Relaxed structures: Ge3Si

A uniaxial stress strained Ge3Si along [1-100]. Positive strain is tensile. The atoms and the rest of the lattice relaxed, so that the only stress is the imposed one.

Ge3Si (P3m1), -2.4% uniaxial strain along [1-100], relaxed in PBEsol (GPAW):
{"group": "Cm", "cell": {"a": 6.695, "b": 3.989, "c": 13.092, "beta": 90.0}, "sites": [["Ge", "2a", 0.0017, 0, 0.9724], ["Ge", "2a", 0.0019, 0, 0.7839], ["Ge", "2a", 0.0024, 0, 0.4639], ["Ge", "2a", 0.1645, 0.5, 0.2182], ["Ge", "2a", 0.1647, 0.5, 0.7181], ["Ge", "2a", 0.1651, 0.5, 0.5301], ["Si", "2a", 0.0015, 0, 0.2797], ["Si", "2a", 0.1648, 0.5, 0.0335]]}

Ge3Si (P3m1), -2.4% uniaxial strain along [1-100], relaxed in PBE (CP2K):
{"group": "Cm", "cell": {"a": 6.776, "b": 4.034, "c": 13.249, "beta": 90.0}, "sites": [["Ge", "2a", 0.0015, 0, 0.973], ["Ge", "2a", 0.0017, 0, 0.784], ["Ge", "2a", 0.0019, 0, 0.4634], ["Ge", "2a", 0.1648, 0.5, 0.7182], ["Ge", "2a", 0.165, 0.5, 0.5298], ["Ge", "2a", 0.165, 0.5, 0.2182], ["Si", "2a", 0.0015, 0, 0.2795], ["Si", "2a", 0.1652, 0.5, 0.0338]]}

Ge3Si (P3m1), -1.2% uniaxial strain along [1-100], relaxed in PBEsol (GPAW):
{"group": "Cm", "cell": {"a": 6.777, "b": 3.973, "c": 13.071, "beta": 90.0}, "sites": [["Ge", "2a", 0.0007, 0, 0.4643], ["Ge", "2a", 0.0009, 0, 0.7836], ["Ge", "2a", 0.0009, 0, 0.9725], ["Ge", "2a", 0.1656, 0.5, 0.53], ["Ge", "2a", 0.1658, 0.5, 0.7184], ["Ge", "2a", 0.1659, 0.5, 0.2184], ["Si", "2a", 0.0008, 0, 0.2796], ["Si", "2a", 0.166, 0.5, 0.0332]]}

Ge3Si (P3m1), -1.2% uniaxial strain along [1-100], relaxed in PBE (CP2K):
{"group": "Cm", "cell": {"a": 6.86, "b": 4.021, "c": 13.23, "beta": 90.0}, "sites": [["Ge", "2a", 0.0007, 0, 0.4637], ["Ge", "2a", 0.0009, 0, 0.9731], ["Ge", "2a", 0.0009, 0, 0.7838], ["Ge", "2a", 0.1656, 0.5, 0.5296], ["Ge", "2a", 0.1657, 0.5, 0.7184], ["Ge", "2a", 0.166, 0.5, 0.2184], ["Si", "2a", 0.0008, 0, 0.2794], ["Si", "2a", 0.1661, 0.5, 0.0335]]}

Ge3Si (P3m1), +1.2% uniaxial strain along [1-100], relaxed in PBEsol (GPAW):
{"group": "Cm", "cell": {"a": 6.942, "b": 3.948, "c": 13.029, "beta": 90.0}, "sites": [["Ge", "2a", 0.0008, 0, 0.4647], ["Ge", "2a", 0.0008, 0, 0.7832], ["Ge", "2a", 0.001, 0, 0.9729], ["Ge", "2a", 0.3323, 0, 0.5296], ["Ge", "2a", 0.3323, 0, 0.7188], ["Ge", "2a", 0.3326, 0, 0.2188], ["Si", "2a", 0.0008, 0, 0.2792], ["Si", "2a", 0.3328, 0, 0.0328]]}

Ge3Si (P3m1), +1.2% uniaxial strain along [1-100], relaxed in PBE (CP2K):
{"group": "Cm", "cell": {"a": 7.026, "b": 3.996, "c": 13.199, "beta": 90.0}, "sites": [["Ge", "2a", 0.0007, 0, 0.464], ["Ge", "2a", 0.0007, 0, 0.7834], ["Ge", "2a", 0.0009, 0, 0.9734], ["Ge", "2a", 0.3323, 0, 0.5293], ["Ge", "2a", 0.3323, 0, 0.7188], ["Ge", "2a", 0.3327, 0, 0.2187], ["Si", "2a", 0.0007, 0, 0.2791], ["Si", "2a", 0.3329, 0, 0.0332]]}

Ge3Si (P3m1), +2.4% uniaxial strain along [1-100], relaxed in PBEsol (GPAW):
{"group": "Cm", "cell": {"a": 7.024, "b": 3.937, "c": 13.011, "beta": 90.0}, "sites": [["Ge", "2a", 0.0014, 0, 0.783], ["Ge", "2a", 0.0014, 0, 0.4649], ["Ge", "2a", 0.0018, 0, 0.9731], ["Ge", "2a", 0.3316, 0, 0.719], ["Ge", "2a", 0.3316, 0, 0.5293], ["Ge", "2a", 0.3319, 0, 0.219], ["Si", "2a", 0.0013, 0, 0.279], ["Si", "2a", 0.3324, 0, 0.0326]]}

Ge3Si (P3m1), +2.4% uniaxial strain along [1-100], relaxed in PBE (VASP):
{"group": "Cm", "cell": {"a": 7.12, "b": 3.991, "c": 13.189, "beta": 90.0}, "sites": [["Ge", "2a", 0.0013, 0, 0.7833], ["Ge", "2a", 0.0013, 0, 0.4641], ["Ge", "2a", 0.0017, 0, 0.9739], ["Ge", "2a", 0.3316, 0, 0.5289], ["Ge", "2a", 0.3316, 0, 0.719], ["Ge", "2a", 0.3321, 0, 0.219], ["Si", "2a", 0.0013, 0, 0.2787], ["Si", "2a", 0.3325, 0, 0.0331]]}

Ge3Si (P3m1), +2.4% uniaxial strain along [1-100], other dimensions held, relaxed in PBEsol (GPAW):
{"group": "Cm", "cell": {"a": 7.024, "b": 3.96, "c": 13.051, "beta": 90.0}, "sites": [["Ge", "2a", 0.0011, 0, 0.783], ["Ge", "2a", 0.0011, 0, 0.4649], ["Ge", "2a", 0.0014, 0, 0.9731], ["Ge", "2a", 0.3319, 0, 0.719], ["Ge", "2a", 0.3319, 0, 0.5293], ["Ge", "2a", 0.3322, 0, 0.219], ["Si", "2a", 0.0011, 0, 0.2791], ["Si", "2a", 0.3326, 0, 0.0327]]}

Ge3Si (P3m1), +2.4% uniaxial strain along [1-100], other dimensions held, relaxed in PBE (CP2K):
{"group": "Cm", "cell": {"a": 7.11, "b": 4.009, "c": 13.214, "beta": 90.0}, "sites": [["Ge", "2a", 0.001, 0, 0.4642], ["Ge", "2a", 0.001, 0, 0.7832], ["Ge", "2a", 0.0013, 0, 0.9736], ["Ge", "2a", 0.3319, 0, 0.5291], ["Ge", "2a", 0.3319, 0, 0.719], ["Ge", "2a", 0.3324, 0, 0.2189], ["Si", "2a", 0.001, 0, 0.279], ["Si", "2a", 0.3327, 0, 0.0331]]}
